Relaxed structures from a DFT study of interstitial Si in ZrO2 (P21/c)

They can include metastable forms and reference structures, such as a clean host or a free molecule. Learned potentials proposed many of the starting structures, and made any amorphous part.

A periodic cell (O48SiZr24, charge +3, net moment 1 μB), relaxed in DD-RSH-CAM:
73
Lattice="6.0144 -5.2253 -5.2696 6.0144 5.2253 -5.2696 3.4302 0 10.5104" pbc="T T T"
O 8.55 0.892 -7.117
Zr 10.244 -0.298 -6.867
Zr 7.367 -2.835 -6.36
Zr 7.367 2.412 -6.432
O 9.137 -1.872 -6.125
O 10.765 1.309 -5.378
O 6.257 3.948 -5.151
O 6.234 -1.271 -5.117
O 11.468 -1.278 -5.141
O 8.268 1.595 -4.511
O 8.12 -3.48 -4.433
Si 9.478 0.503 -4.412
Zr 9.907 -2.536 -4.23
Zr 12.264 0.114 -3.726
Zr 6.708 0.184 -3.683
O 8.698 -0.743 -3.617
O 10.298 1.122 -3.074
O 5.305 1.343 -2.753
O 5.373 -3.88 -2.725
O 10.888 -1.394 -2.511
O 5.82 -1.33 -2.508
O 5.835 3.853 -2.547
O 7.672 0.869 -1.898
O 12.772 0.88 -1.877
O 7.685 -4.332 -1.825
O 2.504 0.872 -1.836
Zr 9.395 -0.253 -1.459
Zr 4.207 -0.183 -1.538
Zr 14.597 -0.231 -1.504
Zr 6.509 -2.851 -1.111
Zr 6.545 2.405 -1.12
O 8.186 -1.732 -0.838
O 8.234 3.517 -0.785
O 3.023 -1.648 -0.733
O 10.128 1.264 -0.214
O 4.971 1.292 -0.122
O 10.494 -1.285 0.136
O 5.405 -1.212 0.117
O 7.218 -3.537 0.749
O 7.329 1.69 0.742
O 12.42 1.724 0.798
Zr 8.981 -2.427 1.106
Zr 3.878 -2.112 1.106
Zr 9.033 2.802 1.068
Zr 0.885 0.236 1.547
Zr 6.176 0.249 1.532
Zr 11.224 0.195 1.512
O 12.913 -0.915 1.801
O 7.798 -0.943 1.86
O 2.608 -0.845 1.872
O 7.842 4.273 1.873
O 9.634 -3.901 2.493
O 4.557 1.275 2.493
O 9.677 1.327 2.471
O 10.122 3.865 2.748
O 4.949 -1.421 2.772
O 10.117 -1.356 2.76
O 6.891 0.911 3.397
Zr 8.58 -0.223 3.723
Zr 3.392 -0.202 3.765
Zr 5.734 -2.78 4.231
Zr 5.649 2.371 4.15
O 7.376 -1.704 4.503
O 7.335 3.531 4.465
O 9.223 -3.963 5.146
O 4.074 1.271 5.132
O 9.297 1.289 5.148
O 4.548 -1.272 5.392
O 6.412 1.695 6.017
Zr 8.094 2.843 6.318
Zr 8.113 -2.413 6.384
Zr 5.22 0.222 6.784
O 6.929 -0.901 7.115

A periodic cell (O48SiZr24, charge +2), relaxed in DD-RSH-CAM:
73
Lattice="6.0144 -5.2253 -5.2696 6.0144 5.2253 -5.2696 3.4302 0 10.5104" pbc="T T T"
O 8.605 0.931 -7.12
Zr 10.298 -0.185 -6.845
Zr 7.346 -2.807 -6.375
Zr 7.36 2.399 -6.4
O 9.09 -1.7 -6.047
O 10.923 1.3 -5.262
O 6.236 -1.27 -5.186
O 11.412 -1.246 -5.177
O 6.202 3.9 -5.169
O 8.088 1.708 -4.494
O 8.04 -3.427 -4.331
Zr 9.93 -2.4 -4.26
Zr 9.696 2.829 -4.059
Zr 6.835 0.289 -3.795
Zr 12.063 0.148 -3.643
O 8.521 -1.019 -3.345
O 5.431 -3.878 -2.921
O 5.343 1.373 -2.783
O 5.774 -1.225 -2.663
O 10.475 1.344 -2.708
O 10.935 -1.313 -2.559
O 5.815 3.886 -2.53
Zr 7.352 -2.545 -2.372
O 7.722 -4.444 -1.867
O 7.678 0.886 -1.867
O 12.791 0.84 -1.802
O 2.532 0.906 -1.811
Zr 4.189 -0.241 -1.565
Zr 14.537 -0.223 -1.55
Zr 9.436 -0.136 -1.505
Zr 6.52 2.38 -1.12
O 8.387 -1.756 -0.823
O 8.234 3.448 -0.814
O 3.05 -1.701 -0.743
Si 6.132 -2.794 -0.226
O 4.923 1.224 -0.129
O 10.069 1.287 -0.102
O 10.585 -1.244 0.13
O 5.367 -1.367 0.267
O 12.395 1.727 0.756
O 7.218 1.753 0.798
O 7.116 -3.342 0.987
Zr 9.035 -2.364 1.117
Zr 8.964 2.824 1.096
Zr 0.846 0.081 1.465
Zr 11.235 0.235 1.521
Zr 6.077 0.241 1.579
O 2.59 -0.903 1.845
O 12.942 -0.885 1.84
O 7.814 -0.839 1.791
O 7.785 4.377 1.801
O 9.65 -3.863 2.475
O 9.679 1.341 2.501
O 4.491 1.382 2.504
O 10.113 -1.345 2.732
O 10.08 3.885 2.747
O 4.917 -1.332 2.798
O 6.811 0.891 3.419
Zr 8.537 -0.211 3.699
Zr 3.386 -0.233 3.763
Zr 5.616 -2.817 4.159
Zr 5.612 2.398 4.165
O 7.339 -1.727 4.421
O 7.319 3.492 4.443
O 9.267 -3.987 5.048
O 4.047 1.278 5.146
O 9.208 1.27 5.095
O 4.505 -1.271 5.412
O 6.366 1.707 6.035
Zr 8.05 -2.391 6.291
Zr 8.047 2.817 6.332
Zr 5.168 0.213 6.786
O 6.854 -0.921 7.109

A periodic cell (O48SiZr24, charge +1, net moment 1 μB), relaxed in DD-RSH-CAM:
73
Lattice="6.0144 -5.2253 -5.2696 6.0144 5.2253 -5.2696 3.4302 0 10.5104" pbc="T T T"
O 8.556 0.932 -7.135
Zr 10.252 -0.241 -6.808
Zr 7.386 -2.847 -6.356
Zr 7.355 2.409 -6.417
O 9.174 -1.919 -6.193
O 10.925 1.382 -5.406
O 11.655 -1.388 -5.233
O 6.252 3.959 -5.17
O 6.225 -1.265 -5.109
O 8.131 -3.464 -4.461
O 8.285 1.521 -4.514
Si 9.464 0.316 -4.371
Zr 9.951 -2.384 -4.282
Zr 12.11 0.121 -3.779
Zr 6.701 0.189 -3.664
O 8.566 -0.812 -3.459
O 10.237 1.169 -3.033
O 5.397 -3.877 -2.756
O 5.283 1.349 -2.749
O 5.849 3.86 -2.588
O 10.897 -1.362 -2.465
O 5.796 -1.328 -2.488
O 7.712 -4.334 -1.853
O 7.658 0.857 -1.878
O 12.761 0.908 -1.892
O 2.489 0.833 -1.825
Zr 14.548 -0.223 -1.554
Zr 4.212 -0.191 -1.508
Zr 9.373 -0.245 -1.43
Zr 6.524 -2.869 -1.099
Zr 6.534 2.412 -1.15
O 8.182 -1.708 -0.778
O 8.284 3.489 -0.824
O 3.025 -1.679 -0.734
O 10.139 1.263 -0.19
O 4.974 1.276 -0.131
O 5.4 -1.206 0.131
O 10.497 -1.286 0.161
O 7.273 -3.544 0.747
O 7.349 1.658 0.731
O 12.43 1.72 0.788
Zr 8.957 -2.426 1.12
Zr 3.888 -2.193 1.096
Zr 8.996 2.833 1.073
Zr 0.912 0.248 1.517
Zr 11.222 0.206 1.523
Zr 6.145 0.269 1.519
O 2.627 -0.865 1.843
O 12.91 -0.888 1.818
O 7.786 -0.937 1.882
O 7.787 4.249 1.871
O 9.647 -3.9 2.487
O 4.572 1.323 2.478
O 9.663 1.333 2.482
O 10.105 3.867 2.742
O 4.957 -1.415 2.764
O 10.115 -1.345 2.783
O 6.887 0.925 3.406
Zr 3.402 -0.206 3.738
Zr 8.569 -0.217 3.727
Zr 5.721 -2.795 4.219
Zr 5.635 2.38 4.151
O 7.364 -1.695 4.507
O 7.319 3.549 4.484
O 9.216 -3.958 5.122
O 4.083 1.268 5.119
O 9.284 1.298 5.153
O 4.554 -1.263 5.397
O 6.407 1.707 6.037
Zr 8.09 2.883 6.338
Zr 8.117 -2.416 6.382
Zr 5.224 0.219 6.78
O 6.928 -0.904 7.115

A periodic cell (O48SiZr24), relaxed in DD-RSH-CAM:
73
Lattice="6.0144 -5.2253 -5.2696 6.0144 5.2253 -5.2696 3.4302 0 10.5104" pbc="T T T"
O 8.638 1.027 -7.177
Zr 10.368 -0.203 -6.838
Zr 7.372 -2.86 -6.357
Zr 7.311 2.413 -6.378
O 9.173 -1.954 -6.161
O 11.117 1.346 -5.424
O 11.5 -1.308 -5.176
O 6.263 3.909 -5.154
O 6.06 -1.403 -5.102
Si 8.643 0.111 -5.05
O 8.131 -3.496 -4.449
O 8.255 1.689 -4.429
Zr 9.915 -2.467 -4.23
Zr 12.113 0.215 -3.785
Zr 6.66 0.117 -3.679
O 8.635 -0.837 -3.518
O 5.423 -3.921 -2.792
O 10.533 1.337 -2.798
O 5.23 1.362 -2.704
O 5.906 3.835 -2.56
O 5.75 -1.392 -2.47
O 10.927 -1.342 -2.545
O 7.727 -4.355 -1.862
O 7.64 0.842 -1.867
O 12.855 0.887 -1.903
O 2.469 0.798 -1.812
Zr 14.547 -0.233 -1.56
Zr 4.198 -0.235 -1.493
Zr 9.401 -0.196 -1.537
Zr 6.574 -2.847 -1.131
Zr 6.512 2.377 -1.13
O 8.252 -1.705 -0.82
O 8.243 3.475 -0.82
O 3.043 -1.72 -0.748
O 10.068 1.251 -0.154
O 4.957 1.254 -0.098
O 10.555 -1.275 0.12
O 5.417 -1.237 0.134
O 12.397 1.642 0.702
O 7.346 -3.524 0.768
O 7.292 1.694 0.767
Zr 9.005 -2.402 1.097
Zr 3.925 -2.335 1.109
Zr 8.976 2.817 1.078
Zr 0.95 0.185 1.505
Zr 6.127 0.222 1.537
Zr 11.224 0.196 1.532
O 2.679 -0.892 1.832
O 12.943 -0.89 1.833
O 7.784 4.307 1.816
O 7.815 -0.915 1.855
O 9.67 -3.886 2.474
O 4.549 1.332 2.49
O 9.676 1.323 2.51
O 10.088 3.854 2.742
O 4.978 -1.346 2.753
O 10.133 -1.343 2.787
O 6.859 0.9 3.419
Zr 3.403 -0.236 3.733
Zr 8.541 -0.256 3.759
Zr 5.635 -2.862 4.127
Zr 5.643 2.392 4.148
O 7.276 -1.729 4.454
O 7.335 3.522 4.469
O 9.24 -4.028 5.109
O 4.094 1.261 5.107
O 9.154 1.29 5.153
O 4.518 -1.286 5.39
O 6.381 1.715 6.048
Zr 8.035 -2.475 6.365
Zr 8.1 2.832 6.364
Zr 5.214 0.207 6.773
O 6.902 -0.928 7.103

A periodic cell (O48SiZr24, charge +3, atomic moments summing to 0.6 μB), relaxed in r2SCAN:
73
Lattice="6.0144 -5.2253 -5.2696 6.0144 5.2253 -5.2696 3.4302 0 10.5104" pbc="T T T"
O 8.525 0.879 -7.075
Zr 10.252 -0.23 -6.81
Zr 7.303 -2.833 -6.382
O 9.033 -1.742 -6.106
O 10.992 1.233 -5.389
O 11.366 -1.322 -5.175
O 6.28 3.943 -5.176
O 6.238 -1.286 -5.147
O 8.062 -3.508 -4.475
O 8.009 1.708 -4.475
Zr 9.73 -2.363 -4.194
Zr 9.654 2.732 -4.197
Zr 12.002 0.088 -3.712
Zr 6.84 0.185 -3.721
O 8.586 -0.88 -3.445
O 5.361 -3.9 -2.776
O 5.299 1.349 -2.757
O 10.412 1.339 -2.761
O 10.942 -1.333 -2.555
O 5.785 -1.354 -2.465
O 5.831 3.883 -2.542
O 7.677 -4.384 -1.792
O 12.749 0.72 -1.771
O 2.472 0.858 -1.838
O 7.621 0.856 -1.821
Zr 4.159 -0.179 -1.593
Zr 14.552 -0.216 -1.572
Zr 9.353 -0.207 -1.539
Zr 6.492 -2.867 -1.202
Zr 6.473 2.412 -1.154
Zr 11.639 2.316 -1.057
O 8.236 3.456 -0.884
O 3.136 -1.785 -0.826
O 8.239 -1.778 -0.798
O 4.882 1.21 -0.139
O 10.026 1.236 -0.094
O 10.607 -1.258 0.074
O 5.604 -1.462 0.378
O 12.384 1.746 0.829
O 7.239 1.803 0.785
O 7.215 -3.369 0.946
Zr 9.196 -2.43 1.022
Zr 9 2.844 1.065
Zr 0.887 0.183 1.499
Zr 11.213 0.228 1.535
Zr 5.979 0.49 1.507
O 7.8 4.401 1.726
Si 6.421 -2.115 1.751
O 7.647 -1.005 1.83
O 2.687 -0.87 1.808
O 12.937 -0.87 1.789
O 9.63 -3.88 2.478
O 9.594 1.333 2.51
O 4.439 1.399 2.512
O 5.124 -1.304 2.713
O 10.059 -1.326 2.692
O 10.126 3.87 2.688
O 6.822 0.918 3.385
Zr 3.379 -0.235 3.72
Zr 8.532 -0.204 3.77
Zr 5.66 2.429 4.142
Zr 10.726 2.384 4.094
O 7.357 -1.762 4.416
O 7.404 3.443 4.396
O 9.173 -3.97 5.113
O 4.046 1.268 5.127
O 9.167 1.25 5.131
O 4.53 -1.271 5.325
O 6.342 1.765 6.059
Zr 8.103 -2.419 6.344
Zr 8.095 2.835 6.338
Zr 5.191 0.192 6.741
O 6.939 -0.843 7.014
